Computed properties of TiMn2S6 (P-3m1)

The starting structure is a calculated one, made by putting other elements into a structure from the Materials Project or the Crystallography Open Database and relaxing it with the learned potential PET-OMat.

Method
Structure relaxed by rev-vdW-DF2 in the program VASP. Also run on that structure: mBEEF (VASP) and LDA (GPAW).

Computing times, on virtual CPUs of a shared Intel Xeon server
Method | k-points | One run
rev-vdW-DF2 (VASP) | 12×12×2 | not given
LDA (GPAW) | 12×12×2 | 4 min on 6 CPUs
mBEEF (VASP) | 12×12×2 | not given
HSE06 (VASP) | 12×12×2 | not given
PBEsol+DMFT (w2dynamics) | 12×12×2 | not given
One run is the wall time to compute the 9-atom cell from scratch, at fixed geometry with those k-points, plus any analysis of its bands, orbitals and charges, which differs between methods. HSE06 (VASP) takes its exact exchange from every second k-point along each axis. DMFT's k-points and times are for primitive cells, which can have fewer atoms, and one run covers its bands and all the iterations of its loop.

The formation energy's elemental references include antiferromagnetic fcc Mn and the S8 molecule. The anisotropy is the energy with the spins across an axis, as a mean over such directions, less that with them along it. Here that axis is the crystal's main axis of symmetry. It is the spin-orbit part alone, with no dipolar or shape energy, for a perfectly ordered crystal at 0 K, from the magnetic force theorem on a finer k-mesh than the one listed (in the first method, 22×22×4). In tests on 17 metals, PBEsol gave the measured sign for 16, but came within a factor of two for only 10. A semiconductor whose gap it closes can get the wrong sign, as MnTe did. mBEEF is a meta-GGA that was fitted to molecules, solids and adsorption together. The spins were started parallel, and another order may lie lower.

Structure
The crystal is trigonal (P-3m1). Its primitive cell in extended XYZ format, in Å:
9
Lattice="3.3458 0 0 -1.6729 2.8976 0 0 0 16.286" pbc="T T T"
S 0 1.932 1.443
S 1.673 0.966 14.843
S 0 1.932 6.805
S 1.673 0.966 9.481
S 0 1.932 12.083
S 1.673 0.966 4.203
Ti 0 0 0
Mn 0 0 5.506
Mn 0 0 10.78

Properties
Property | rev-vdW-DF2 | mBEEF | LDA
Formation energy (eV/atom) | −0.950 | n/a | n/a
Spin moment per atom (μB) | 0.64 | 0.66 | 0.62
Volume per atom (Å³) | 17.54 | n/a | n/a
Magnetocrystalline anisotropy (positive for an easy axis), in meV/atom | −0.025 | n/a | −0.023

It has no band gap in rev-vdW-DF2, and the states at the Fermi level are mainly Mn d and S p. Dynamical mean-field theory (PBEsol+DMFT in w2dynamics; U = 6 eV and J = 0.76 eV on Mn d; a static U of 3 eV on S p) describes the paramagnet at 600 K. Such results depend on U and J, and some true Mott insulators stay metals. The paramagnet is a metal whose carriers scatter strongly off the large moments of Mn, so no mass enhancement is given. It has unscreened d moments of up to 2.9 μB.